Relaxed structures: Mg2ZrPt3

In Mg2ZrPt3, one Mg atom in 12 (site 3 of 3) was replaced by Cd or In. All runs used one cell of 36 atoms, in which the atoms and the lattice relaxed.

Cd substituting for Mg (site 3 of 3) in Mg2ZrPt3 (P-3m1), 1 in 12, relaxed in r2SCAN:
{"group": "P31m", "cell": {"a": 7.931, "c": 11.153}, "sites": [["Cd", "1a", 0, 0, 0.8352], ["Mg", "2b", "1/3", "2/3", 0.8431], ["Mg", "3c", 0, 0.3318, 0], ["Mg", "3c", 0, 0.3369, 0.5001], ["Mg", "3c", 0, 0.6668, 0.1591], ["Pt", "1a", 0, 0, 0.0847], ["Pt", "1a", 0, 0, 0.5731], ["Pt", "2b", "1/3", "2/3", 0.087], ["Pt", "2b", "1/3", "2/3", 0.5899], ["Pt", "3c", 0, 0.3358, 0.2482], ["Pt", "3c", 0, 0.3445, 0.7506], ["Pt", "3c", 0, 0.6608, 0.9168], ["Pt", "3c", 0, 0.6683, 0.414], ["Zr", "1a", 0, 0, 0.326], ["Zr", "2b", "1/3", "2/3", 0.3318], ["Zr", "3c", 0, 0.6734, 0.6706]]}

Cd substituting for Mg (site 3 of 3) in Mg2ZrPt3 (P-3m1), 1 in 12, relaxed in PBEsol:
{"group": "P31m", "cell": {"a": 7.891, "c": 11.095}, "sites": [["Cd", "1a", 0, 0, 0.833], ["Mg", "2b", "1/3", "2/3", 0.8429], ["Mg", "3c", 0, 0.3323, 0.9999], ["Mg", "3c", 0, 0.3375, 0.5002], ["Mg", "3c", 0, 0.6671, 0.1598], ["Pt", "1a", 0, 0, 0.0829], ["Pt", "1a", 0, 0, 0.5718], ["Pt", "2b", "1/3", "2/3", 0.0877], ["Pt", "2b", "1/3", "2/3", 0.5904], ["Pt", "3c", 0, 0.3362, 0.2488], ["Pt", "3c", 0, 0.3449, 0.7505], ["Pt", "3c", 0, 0.6624, 0.9164], ["Pt", "3c", 0, 0.6693, 0.4141], ["Zr", "1a", 0, 0, 0.3247], ["Zr", "2b", "1/3", "2/3", 0.3325], ["Zr", "3c", 0, 0.6743, 0.6705]]}

In substituting for Mg (site 3 of 3) in Mg2ZrPt3 (P-3m1), 1 in 12, relaxed in r2SCAN:
{"group": "P31m", "cell": {"a": 7.939, "c": 11.158}, "sites": [["In", "1a", 0, 0, 0.8371], ["Mg", "2b", "1/3", "2/3", 0.8431], ["Mg", "3c", 0, 0.3346, 0.0012], ["Mg", "3c", 0, 0.336, 0.4998], ["Mg", "3c", 0, 0.667, 0.1587], ["Pt", "1a", 0, 0, 0.0849], ["Pt", "1a", 0, 0, 0.5764], ["Pt", "2b", "1/3", "2/3", 0.0875], ["Pt", "2b", "1/3", "2/3", 0.5894], ["Pt", "3c", 0, 0.3352, 0.249], ["Pt", "3c", 0, 0.3422, 0.7508], ["Pt", "3c", 0, 0.6638, 0.9151], ["Pt", "3c", 0, 0.668, 0.4132], ["Zr", "1a", 0, 0, 0.3273], ["Zr", "2b", "1/3", "2/3", 0.3317], ["Zr", "3c", 0, 0.6702, 0.6691]]}

In substituting for Mg (site 3 of 3) in Mg2ZrPt3 (P-3m1), 1 in 12, relaxed in PBEsol:
{"group": "P31m", "cell": {"a": 7.9, "c": 11.104}, "sites": [["In", "1a", 0, 0, 0.8355], ["Mg", "2b", "1/3", "2/3", 0.8427], ["Mg", "3c", 0, 0.3347, 0.0012], ["Mg", "3c", 0, 0.3363, 0.4999], ["Mg", "3c", 0, 0.6672, 0.1595], ["Pt", "1a", 0, 0, 0.084], ["Pt", "1a", 0, 0, 0.5753], ["Pt", "2b", "1/3", "2/3", 0.0881], ["Pt", "2b", "1/3", "2/3", 0.5896], ["Pt", "3c", 0, 0.3355, 0.2495], ["Pt", "3c", 0, 0.3425, 0.7505], ["Pt", "3c", 0, 0.6644, 0.9149], ["Pt", "3c", 0, 0.6687, 0.4135], ["Zr", "1a", 0, 0, 0.3266], ["Zr", "2b", "1/3", "2/3", 0.3322], ["Zr", "3c", 0, 0.6708, 0.6689]]}
